Relaxed structures: Ag5Al2

Films of Ag5Al2 with (110) faces were cut to different thicknesses. Each has the bulk's composition, and bare surfaces. The in-plane lattice was held at the bulk's, and all atoms relaxed.

Ag5Al2 (I4/mmm), relaxed in r2SCAN:
{"group": "I4/mmm", "cell": {"a": 3.041, "c": 25.104}, "sites": [["Ag", "2a", 0, 0, 0], ["Ag", "4e", 0, 0, 0.2892], ["Ag", "4e", 0, 0, 0.4233], ["Al", "4e", 0, 0, 0.1439]]}

Ag5Al2 (I4/mmm), relaxed in PBEsol:
{"group": "I4/mmm", "cell": {"a": 3.068, "c": 24.016}, "sites": [["Ag", "2a", 0, 0, 0], ["Ag", "4e", 0, 0, 0.2894], ["Ag", "4e", 0, 0, 0.4234], ["Al", "4e", 0, 0, 0.1434]]}

Ag5Al2 (I4/mmm), relaxed in r2SCAN+D3(BJ)-ATM:
{"group": "I4/mmm", "cell": {"a": 3.032, "c": 24.924}, "sites": [["Ag", "2a", 0, 0, 0], ["Ag", "4e", 0, 0, 0.2891], ["Ag", "4e", 0, 0, 0.4233], ["Al", "4e", 0, 0, 0.1439]]}

The (110) surface of Ag5Al2 (I4/mmm), 4.3 Å film, relaxed in r2SCAN:
14
Lattice="4.3003 0 0 -2.1501 12.5646 0 0 0 15.1695" pbc="T T F"
Ag 0 5.394 6.377
Ag 2.15 7.17 6.377
Al 2.15 3.878 6.513
Al 0 8.687 6.513
Ag 0 2.154 6.612
Ag 2.15 10.411 6.612
Ag 2.15 0 6.673
Ag 0 0 8.497
Ag 2.15 2.154 8.557
Ag 0 10.411 8.557
Al 0 3.878 8.657
Al 2.15 8.687 8.657
Ag 2.15 5.394 8.793
Ag 0 7.17 8.793

The (110) surface of Ag5Al2 (I4/mmm), 4.3 Å film, relaxed in PBEsol:
14
Lattice="4.339 0 0 -2.1695 12.0082 0 0 0 15.1695" pbc="T T F"
Ag 0 5.187 6.263
Ag 2.17 6.821 6.263
Al 2.17 3.843 6.428
Al 0 8.165 6.428
Ag 2.17 0 6.735
Ag 0 2.18 6.656
Ag 2.17 9.828 6.656
Ag 0 0 8.434
Ag 2.17 2.18 8.514
Ag 0 9.828 8.514
Al 0 3.843 8.741
Al 2.17 8.165 8.741
Ag 2.17 5.187 8.906
Ag 0 6.821 8.906

The (110) surface of Ag5Al2 (I4/mmm), 6.5 Å film, relaxed in r2SCAN:
21
Lattice="4.3003 0 0 -2.1501 12.5646 0 0 0 17.339" pbc="T T F"
Ag 0 5.314 6.449
Ag 2.15 7.251 6.449
Al 2.15 3.719 6.504
Al 0 8.846 6.504
Ag 0 2.025 6.627
Ag 2.15 10.54 6.627
Ag 2.15 0 6.673
Ag 0 0 8.67
Ag 2.15 2.043 8.67
Al 0 3.77 8.67
Ag 2.15 5.372 8.67
Ag 0 7.193 8.67
Al 2.15 8.794 8.67
Ag 0 10.522 8.67
Ag 2.15 0 10.666
Ag 0 2.025 10.712
Ag 2.15 10.54 10.712
Al 2.15 3.719 10.835
Al 0 8.846 10.835
Ag 0 5.314 10.89
Ag 2.15 7.251 10.89

The (110) surface of Ag5Al2 (I4/mmm), 6.5 Å film, relaxed in PBEsol:
21
Lattice="4.339 0 0 -2.1695 12.0082 0 0 0 17.339" pbc="T T F"
Al 2.17 3.564 6.413
Ag 0 5.084 6.407
Ag 2.17 6.924 6.407
Al 0 8.444 6.413
Ag 0 1.955 6.612
Ag 2.17 10.053 6.612
Ag 2.17 0 6.708
Ag 0 0 8.67
Ag 2.17 2.023 8.67
Al 0 3.635 8.67
Ag 2.17 5.127 8.67
Ag 0 6.881 8.67
Al 2.17 8.373 8.67
Ag 0 9.985 8.67
Ag 2.17 0 10.631
Ag 0 1.955 10.727
Ag 2.17 10.053 10.727
Al 2.17 3.564 10.927
Ag 0 5.084 10.932
Ag 2.17 6.924 10.932
Al 0 8.444 10.927

The (110) surface of Ag5Al2 (I4/mmm), 8.7 Å film, relaxed in r2SCAN:
28
Lattice="4.3003 0 0 -2.1501 12.5646 0 0 0 19.5086" pbc="T T F"
Al 2.15 3.663 6.506
Ag 0 5.28 6.522
Ag 2.15 7.285 6.522
Al 0 8.902 6.506
Ag 0 2.027 6.598
Ag 2.15 10.538 6.598
Ag 2.15 0 6.651
Ag 0 0 8.667
Ag 2.15 1.962 8.709
Al 0 3.682 8.703
Ag 2.15 5.334 8.664
Ag 0 7.231 8.664
Al 2.15 8.883 8.703
Ag 0 10.602 8.709
Ag 2.15 0 10.841
Ag 0 1.962 10.8
Al 2.15 3.682 10.805
Ag 0 5.334 10.844
Ag 2.15 7.231 10.844
Al 0 8.883 10.805
Ag 2.15 10.602 10.8
Ag 0 0 12.857
Ag 2.15 2.027 12.91
Ag 0 10.538 12.91
Al 0 3.663 13.003
Ag 2.15 5.28 12.986
Ag 0 7.285 12.986
Al 2.15 8.902 13.003

The (110) surface of Ag5Al2 (I4/mmm), 8.7 Å film, relaxed in PBEsol:
28
Lattice="4.339 0 0 -2.1695 12.0082 0 0 0 19.5086" pbc="T T F"
Al 2.17 3.477 6.441
Al 0 8.531 6.441
Ag 0 5.045 6.498
Ag 2.17 6.963 6.498
Ag 2.17 0 6.614
Ag 0 1.914 6.55
Ag 2.17 10.094 6.55
Ag 0 0 8.652
Ag 2.17 1.88 8.701
Al 0 3.499 8.677
Ag 2.17 5.083 8.655
Ag 0 6.926 8.655
Al 2.17 8.509 8.677
Ag 0 10.129 8.701
Ag 0 1.88 10.807
Al 2.17 3.499 10.832
Al 0 8.509 10.832
Ag 2.17 10.129 10.807
Ag 2.17 0 10.857
Ag 0 5.083 10.854
Ag 2.17 6.926 10.854
Ag 0 0 12.894
Ag 2.17 1.914 12.958
Ag 2.17 5.045 13.01
Ag 0 6.963 13.01
Ag 0 10.094 12.958
Al 0 3.477 13.068
Al 2.17 8.531 13.068

The (110) surface of Ag5Al2 (I4/mmm), 10.8 Å film, relaxed in r2SCAN:
35
Lattice="4.3003 0 0 -2.1501 12.5646 0 0 0 21.6781" pbc="T T F"
Al 2.15 3.638 6.495
Al 0 8.927 6.495
Ag 2.15 0 6.611
Ag 0 2.004 6.562
Ag 0 5.277 6.564
Ag 2.15 7.288 6.564
Ag 2.15 10.561 6.562
Ag 0 0 8.636
Ag 2.15 1.952 8.698
Al 0 3.618 8.708
Ag 2.15 5.299 8.687
Ag 0 7.266 8.687
Al 2.15 8.947 8.708
Ag 0 10.613 8.698
Ag 2.15 0 10.839
Ag 0 1.887 10.839
Al 2.15 3.619 10.839
Ag 0 5.312 10.839
Ag 2.15 7.252 10.839
Al 0 8.946 10.839
Ag 2.15 10.678 10.839
Ag 0 0 13.042
Ag 2.15 1.952 12.981
Al 0 3.618 12.97
Ag 2.15 5.299 12.991
Ag 0 7.266 12.991
Al 2.15 8.947 12.97
Ag 0 10.613 12.981
Ag 2.15 0 15.067
Ag 0 2.004 15.116
Ag 0 5.277 15.114
Ag 2.15 7.288 15.114
Ag 2.15 10.561 15.116
Al 2.15 3.638 15.184
Al 0 8.927 15.184

The (110) surface of Ag5Al2 (I4/mmm), 10.8 Å film, relaxed in PBEsol:
35
Lattice="4.339 0 0 -2.1695 12.0082 0 0 0 21.6781" pbc="T T F"
Al 2.17 3.474 6.392
Al 0 8.534 6.392
Ag 0 1.925 6.508
Ag 0 5.04 6.499
Ag 2.17 6.968 6.499
Ag 2.17 10.083 6.508
Ag 2.17 0 6.593
Ag 0 0 8.606
Ag 2.17 1.888 8.68
Al 0 3.462 8.678
Ag 2.17 5.059 8.65
Ag 0 6.95 8.65
Al 2.17 8.546 8.678
Ag 0 10.12 8.68
Ag 2.17 0 10.839
Ag 0 1.807 10.839
Al 2.17 3.467 10.839
Ag 0 5.081 10.839
Ag 2.17 6.927 10.839
Al 0 8.541 10.839
Ag 2.17 10.201 10.839
Ag 2.17 1.888 12.998
Al 0 3.462 13
Ag 2.17 5.059 13.028
Ag 0 6.95 13.028
Al 2.17 8.546 13
Ag 0 10.12 12.998
Ag 0 0 13.072
Ag 2.17 0 15.085
Ag 0 1.925 15.17
Ag 0 5.04 15.179
Ag 2.17 6.968 15.179
Ag 2.17 10.083 15.17
Al 2.17 3.474 15.286
Al 0 8.534 15.286

The (110) surface of Ag5Al2 (I4/mmm), 10.8 Å film, relaxed in r2SCAN+D3(BJ)-ATM:
35
Lattice="4.288 0 0 -2.144 12.4607 0 0 0 21.6781" pbc="T T F"
Al 2.144 3.604 6.495
Al 0 8.857 6.495
Ag 2.144 0 6.61
Ag 0 1.982 6.561
Ag 0 5.234 6.566
Ag 2.144 7.227 6.566
Ag 2.144 10.478 6.561
Ag 0 0 8.643
Ag 2.144 1.935 8.704
Al 0 3.586 8.71
Ag 2.144 5.254 8.691
Ag 0 7.207 8.691
Al 2.144 8.875 8.71
Ag 0 10.526 8.704
Ag 2.144 0 10.839
Ag 0 1.874 10.839
Al 2.144 3.59 10.839
Ag 0 5.268 10.839
Ag 2.144 7.193 10.839
Al 0 8.871 10.839
Ag 2.144 10.587 10.839
Ag 0 0 13.035
Ag 2.144 1.935 12.974
Al 0 3.586 12.968
Ag 2.144 5.254 12.987
Ag 0 7.207 12.987
Al 2.144 8.875 12.968
Ag 0 10.526 12.974
Ag 2.144 0 15.068
Ag 0 1.982 15.117
Ag 0 5.234 15.112
Ag 2.144 7.227 15.112
Ag 2.144 10.478 15.117
Al 2.144 3.604 15.183
Al 0 8.857 15.183
